YS2 (P21/c)

The starting structure is a calculated one from the Alexandria database (agm002236867).

The geometry is from PBEsol (our DFT code, 420 eV cutoff) under symmetry constraints. Single-point runs followed with the hybrid HSE06 (our DFT code) and TM (VASP). Values from the machine-learned potential PET-MAD-S 1.6 follow a separate relaxation.

Computing times, on virtual CPUs of a shared AMD EPYC server
Method | k-points | One run
PBEsol (our DFT code) | 3×6×3 | 20 s on 1 CPU
TM (VASP) | 3×6×3 | not given
r2SCAN (VASP) | 3×6×3 | not given
HSE06 (our DFT code) | 2×4×2 | 57 s on 1 CPU
PET-MAD-S 1.6 | n/a | under 1 s on 1 CPU
One run is the wall time to compute the 12-atom cell from scratch, at fixed geometry with those k-points, plus any analysis of its bands, orbitals and charges, which differs between methods.

The formation energy's elemental references include the S8 molecule. TM is Tao and Mo's meta-GGA, which comes from an expansion of the density matrix. TM typically makes a semiconductor's gap 1.0 eV too narrow.

The crystal is monoclinic (P21/c). Its primitive cell in POSCAR format:
YS2
1.0
7.8169 0 0.0123
0 3.8417 0
-0.0161 0 7.717
S Y
8 4
Direct
0.1314 0.7415 0.1252
0.8686 0.2585 0.8748
0.8686 0.2415 0.3748
0.1314 0.7585 0.6252
0.4976 0.6691 0.3868
0.5024 0.3309 0.6132
0.5024 0.1691 0.1132
0.4976 0.8309 0.8868
0.2256 0.2177 0.372
0.7744 0.7823 0.628
0.7744 0.7177 0.128
0.2256 0.2823 0.872

Band gap (eV): PBEsol gives 0.09, HSE06 gives 0.90, TM gives 0.29
Formation energy (eV/atom): PBEsol gives −1.859, PET-MAD-S 1.6 gives −2.046
Volume per atom (Å³): PBEsol gives 19.31, PET-MAD-S 1.6 gives 20.21
Bulk modulus (GPa): PBEsol gives 90, PET-MAD-S 1.6 gives 84
Shear modulus (GPa): PBEsol gives 52, PET-MAD-S 1.6 gives 44
Debye temperature from elasticity (K): PBEsol gives 425, PET-MAD-S 1.6 gives 394
Highest TO phonon at Γ (cm⁻¹): PBEsol gives 365, PET-MAD-S 1.6 gives 408

At 0 K, PBEsol finds no imaginary vibration at the zone centre.